Relaxed structures: Li4SiGeO6

Films of Li4SiGeO6 with (010) faces were cut to different thicknesses. Each has the bulk's composition, and bare surfaces. Indices refer to the conventional cell of the ordered crystal (Cm). The in-plane lattice was held at the bulk's, and all atoms relaxed.

The (010) surface of Li4SiGeO6 (Cm), 4.7 Å film, relaxed in PBEsol (VASP):
12
Lattice="4.7588 -0.0002 0 -0.0167 5.4244 0 0 0 16.387" pbc="T T F"
Li 2.295 0.818 6.673
O 2.787 4.439 6.713
Li 4.673 4.64 6.654
O 0.43 1.009 6.834
Si -0.003 1.746 8.193
O 3.065 1.964 8.193
O 0.566 3.358 8.193
Ge 2.378 3.665 8.193
O 0.43 1.009 9.553
Li 2.295 0.818 9.714
O 2.787 4.439 9.674
Li 4.673 4.64 9.733

The (010) surface of Li4SiGeO6 (Cm), 9.5 Å film, relaxed in PBEsol (VASP):
24
Lattice="4.7588 -0.0002 0 -0.0167 5.4244 0 0 0 21.1349" pbc="T T F"
Li 4.675 4.619 6.644
Li 2.299 0.809 6.673
O 2.796 4.44 6.676
O 0.446 0.964 6.859
O 3.062 1.967 8.148
O 0.566 3.351 8.134
Ge 2.37 3.661 8.143
Si 4.747 1.75 8.177
O 0.393 1.071 9.582
O 2.762 4.426 9.637
Li 2.32 0.867 9.834
Li 4.7 4.62 9.877
Li 4.708 1.908 11.258
Li 2.312 3.579 11.301
O 2.771 1.714 11.498
O 0.385 3.784 11.552
O 0.574 0.639 13
Ge 2.378 0.948 12.992
Si 4.739 4.462 12.958
O 3.053 4.679 12.987
O 0.437 3.676 14.276
O 2.804 1.727 14.459
Li 4.683 1.907 14.491
Li 2.291 3.521 14.462

The (010) surface of Li4SiGeO6 (Cm), 14.2 Å film, relaxed in PBEsol (VASP):
36
Lattice="4.7588 -0.0002 0 -0.0167 5.4244 0 0 0 25.8828" pbc="T T F"
Li 4.678 4.613 6.641
Li 2.302 0.804 6.662
O 2.798 4.435 6.674
O 0.448 0.961 6.848
O 3.065 1.961 8.14
O 0.569 3.343 8.134
Ge 2.373 3.655 8.14
Si 4.75 1.741 8.169
O 0.395 1.056 9.571
O 2.766 4.422 9.634
Li 2.326 0.867 9.811
Li 4.706 4.604 9.881
Li 4.709 1.894 11.251
Li 2.312 3.585 11.301
O 2.774 1.73 11.463
O 0.391 3.755 11.57
O 0.562 0.653 12.941
Ge 2.361 0.957 12.941
Si 4.721 4.481 12.941
O 3.04 4.694 12.941
O 0.391 3.755 14.312
O 2.774 1.73 14.42
Li 4.709 1.894 14.632
Li 2.312 3.585 14.581
Li 4.706 4.604 16.002
Li 2.326 0.867 16.072
O 2.766 4.422 16.249
O 0.395 1.056 16.311
Si 4.75 1.741 17.714
O 3.065 1.961 17.743
O 0.569 3.343 17.749
Ge 2.373 3.655 17.743
O 0.448 0.961 19.035
Li 2.302 0.804 19.221
O 2.798 4.435 19.209
Li 4.678 4.613 19.241
